Computed properties of KLi4TaO5 (P-1)

KLi4TaO5 was derived from KLi4NbO5 (P-1) by replacing Nb by Ta.

VASP relaxed the cell in PBEsol, with PBE PAW potentials (Li_sv, O, K_sv, Ta_pv), a 520 eV cutoff, Gaussian smearing of 0.02 eV. That geometry also served for the hybrid HSE06 (VASP). A copy was also relaxed with the machine-learned potential SevenNet-0.

Computing times, on virtual CPUs of a shared server
Method | k-points | One run
PBEsol (VASP) | 4×4×3 | 3.9 min on 2 CPUs
MS2 (VASP) | 4×4×3 | 5.1 min on 4 CPUs
HSE06 (VASP) | 2×2×2 | 5.2 min on 8 CPUs
SevenNet-0 | n/a | under 1 s on 1 CPU
One run is the wall time to compute the 22-atom cell from scratch, at fixed geometry with those k-points, plus any analysis of its bands, orbitals and charges, which differs between methods.

The crystal is triclinic, P-1 (No. 2), with a = 5.783 Å, b = 5.892 Å, c = 8.149 Å, α = 87.8°, β = 78.8°, γ = 61.0°. Its sites are Li 2i (0.343, 0.999, 0.123), 2i (0.396, 0.395, 0.090), 2i (0.115, 0.331, 0.391), 2i (0.908, 0.400, 0.111); O 2i (0.220, 0.771, 0.022), 2i (0.479, 0.176, 0.279), 2i (0.259, 0.246, 0.951), 2i (0.065, 0.301, 0.642), 2i (0.981, 0.154, 0.282); K 2i (0.620, 0.230, 0.577); Ta 2i (0.145, 0.058, 0.808). Ta has 6 O at 1.89 to 2.33 Å.

Property | PBEsol | HSE06 | SevenNet-0
Band gap (eV) | 4.58 | 6.22 | n/a
Formation energy (eV/atom) | −2.356 | n/a | −2.313
Volume per atom (Å³) | 10.81 | n/a | 11.33
Bulk modulus (GPa) | n/a | n/a | 65

In PBEsol the gap is indirect; the valence edge is mainly O p; the conduction edge is mainly Ta d.

At 0 K, SevenNet-0 finds no imaginary vibration at the zone centre.